Relaxed structures: ScZr3O

In ScZr3O, every O atom was replaced by C or N. Each began in the structure of ScZr3O, and the atoms and the lattice relaxed within its symmetry.

ScZr3O (Pm-3m), relaxed in LDA (VASP):
{"group": "Pm-3m", "cell": {"a": 4.455}, "sites": [["O", "1b", 0.5, 0.5, 0.5], ["Sc", "1a", 0, 0, 0], ["Zr", "3c", 0, 0.5, 0.5]]}

ScZr3O (Pm-3m), relaxed in SOGGA11 (VASP):
{"group": "Pm-3m", "cell": {"a": 4.55}, "sites": [["O", "1b", 0.5, 0.5, 0.5], ["Sc", "1a", 0, 0, 0], ["Zr", "3c", 0, 0.5, 0.5]]}

ScZr3O (Pm-3m), relaxed in LAK (VASP):
{"group": "Pm-3m", "cell": {"a": 4.625}, "sites": [["O", "1b", 0.5, 0.5, 0.5], ["Sc", "1a", 0, 0, 0], ["Zr", "3c", 0, 0.5, 0.5]]}

ScZr3C (Pm-3m), relaxed in LDA (VASP):
{"group": "Pm-3m", "cell": {"a": 4.553}, "sites": [["C", "1b", 0.5, 0.5, 0.5], ["Sc", "1a", 0, 0, 0], ["Zr", "3c", 0, 0.5, 0.5]]}

ScZr3C (Pm-3m), relaxed in SOGGA11 (VASP):
{"group": "Pm-3m", "cell": {"a": 4.657}, "sites": [["C", "1b", 0.5, 0.5, 0.5], ["Sc", "1a", 0, 0, 0], ["Zr", "3c", 0, 0.5, 0.5]]}

ScZr3C (Pm-3m), relaxed in LAK (VASP):
{"group": "Pm-3m", "cell": {"a": 4.695}, "sites": [["C", "1b", 0.5, 0.5, 0.5], ["Sc", "1a", 0, 0, 0], ["Zr", "3c", 0, 0.5, 0.5]]}

ScZr3C (Pm-3m), relaxed in HSE06 (our DFT code):
{"group": "Pm-3m", "cell": {"a": 4.629}, "sites": [["C", "1b", 0.5, 0.5, 0.5], ["Sc", "1a", 0, 0, 0], ["Zr", "3c", 0, 0.5, 0.5]]}

ScZr3N (Pm-3m), relaxed in LDA (VASP):
{"group": "Pm-3m", "cell": {"a": 4.481}, "sites": [["N", "1b", 0.5, 0.5, 0.5], ["Sc", "1a", 0, 0, 0], ["Zr", "3c", 0, 0.5, 0.5]]}

ScZr3N (Pm-3m), relaxed in SOGGA11 (VASP):
{"group": "Pm-3m", "cell": {"a": 4.566}, "sites": [["N", "1b", 0.5, 0.5, 0.5], ["Sc", "1a", 0, 0, 0], ["Zr", "3c", 0, 0.5, 0.5]]}

ScZr3N (Pm-3m), relaxed in LAK (VASP):
{"group": "Pm-3m", "cell": {"a": 4.628}, "sites": [["N", "1b", 0.5, 0.5, 0.5], ["Sc", "1a", 0, 0, 0], ["Zr", "3c", 0, 0.5, 0.5]]}

ScZr3C (Pm-3m), held on the lattice of ScZr3O, relaxed in r2SCAN (our DFT code):
{"group": "Pm-3m", "cell": {"a": 4.55}, "sites": [["C", "1b", 0.5, 0.5, 0.5], ["Sc", "1a", 0, 0, 0], ["Zr", "3c", 0, 0.5, 0.5]]}

ScZr3C (Pm-3m), held on the lattice of ScZr3O, relaxed in PBEsol (our DFT code):
{"group": "Pm-3m", "cell": {"a": 4.494}, "sites": [["C", "1b", 0.5, 0.5, 0.5], ["Sc", "1a", 0, 0, 0], ["Zr", "3c", 0, 0.5, 0.5]]}

ScZr3C (Pm-3m), held on the lattice of ScZr3O, relaxed in LDA (VASP):
{"group": "Pm-3m", "cell": {"a": 4.456}, "sites": [["C", "1b", 0.5, 0.5, 0.5], ["Sc", "1a", 0, 0, 0], ["Zr", "3c", 0, 0.5, 0.5]]}

ScZr3C (Pm-3m), held on the lattice of ScZr3O, relaxed in SOGGA11 (VASP):
{"group": "Pm-3m", "cell": {"a": 4.55}, "sites": [["C", "1b", 0.5, 0.5, 0.5], ["Sc", "1a", 0, 0, 0], ["Zr", "3c", 0, 0.5, 0.5]]}

ScZr3C (Pm-3m), held on the lattice of ScZr3O, relaxed in LAK (VASP):
{"group": "Pm-3m", "cell": {"a": 4.625}, "sites": [["C", "1b", 0.5, 0.5, 0.5], ["Sc", "1a", 0, 0, 0], ["Zr", "3c", 0, 0.5, 0.5]]}

ScZr3C (Pm-3m), held on the lattice of ScZr3O, relaxed in HSE06 (our DFT code):
{"group": "Pm-3m", "cell": {"a": 4.543}, "sites": [["C", "1b", 0.5, 0.5, 0.5], ["Sc", "1a", 0, 0, 0], ["Zr", "3c", 0, 0.5, 0.5]]}
